Crystal record: Fe14AlSi (Cmmm)

This crystal was modelled from Fe14AlGe (Cmmm) by replacing Ge by Si.

PBEsol: plane-wave DFT, gave the structure
HSE06: hybrid DFT, relaxed for itself
r2SCAN: meta-GGA DFT, relaxed for itself
HSE12: hybrid DFT, at the PBEsol geometry

Computing times, on virtual CPUs of a shared AMD EPYC server
Method | k-points | One run
PBEsol | 7×7×4 | 1.8 min on 2 CPUs
r2SCAN | 7×7×4 | 66 s on 2 CPUs
HSE12 | 7×7×4 | 2 min on 16 CPUs
HSE06 | 7×7×4 | 1.8 min on 16 CPUs
PBEsol+DMFT (w2dynamics) | 8×8×4 | not given
One run is the wall time to compute the 16-atom cell from scratch, at fixed geometry with those k-points, plus any analysis of its bands, orbitals and charges, which differs between methods. DMFT's k-points and times are for primitive cells, which can have fewer atoms, and one run covers its bands and all the iterations of its loop.

HSE06 tends to make a metal's bands too wide and its moments too large, so a GGA is often nearer to measurement. HSE12 tends to make a metal's bands too wide and its moments too large, so a GGA is often nearer to measurement. HSE12 is a refit of the screened hybrid HSE06, with more exact exchange. The density of states is a broadened average over interpolated bands, and can be 20% or more from the value at the Fermi level itself. The spins were started parallel, and another order may lie lower.

{"space_group": "Cmmm (No. 65)", "abc_angstrom": [5.629, 7.833, 7.882], "angles": [90, 90, 90], "sites": [["Al", "2c", 0, 0.5, 0.5], ["Fe", "2a", 0, 0, 0], ["Fe", "2b", 0, 0.5, 0], ["Fe", "4e", 0.25, 0.25, 0], ["Fe", "4f", 0.25, 0.25, 0.5], ["Fe", "8n", 0, 0.2514, 0.2538], ["Fe", "8o", 0.2457, 0, 0.2471], ["Si", "2d", 0, 0, 0.5]]}

Property | Method and value
Formation energy (eV/atom) | PBEsol gives −0.124
Spin moment per atom (μB) | PBEsol gives 1.65, HSE06 gives 2.48, r2SCAN gives 2.23, HSE12 gives 2.38
Volume per atom (Å³) | PBEsol gives 10.86
Bulk modulus (GPa) | PBEsol gives 190
Density of states within 0.4 eV of E_F (states/eV per atom) | PBEsol gives 1.00, HSE06 gives 0.40, r2SCAN gives 0.61, HSE12 gives 0.28
Shear modulus (GPa) | PBEsol gives 99

It has no band gap in PBEsol, and the states at the Fermi level are mainly Fe d. It has none in HSE12 or HSE06 either. The machine-learned potential SevenNet-0 has no result, as it relaxes the parent to another structure. Dynamical mean-field theory (PBEsol+DMFT in w2dynamics; U = 6.6 eV and J = 0.82 eV on Fe d) describes the paramagnet at 600 K. Such results depend on U and J. The paramagnet is a bad metal, in which d electrons of Fe scatter too strongly to form quasiparticles, so it has no mass enhancement. It has unscreened d moments of up to 2.0 μB.

At 0 K, PBEsol finds no imaginary vibration at the zone centre, though r2SCAN finds it unstable against strain.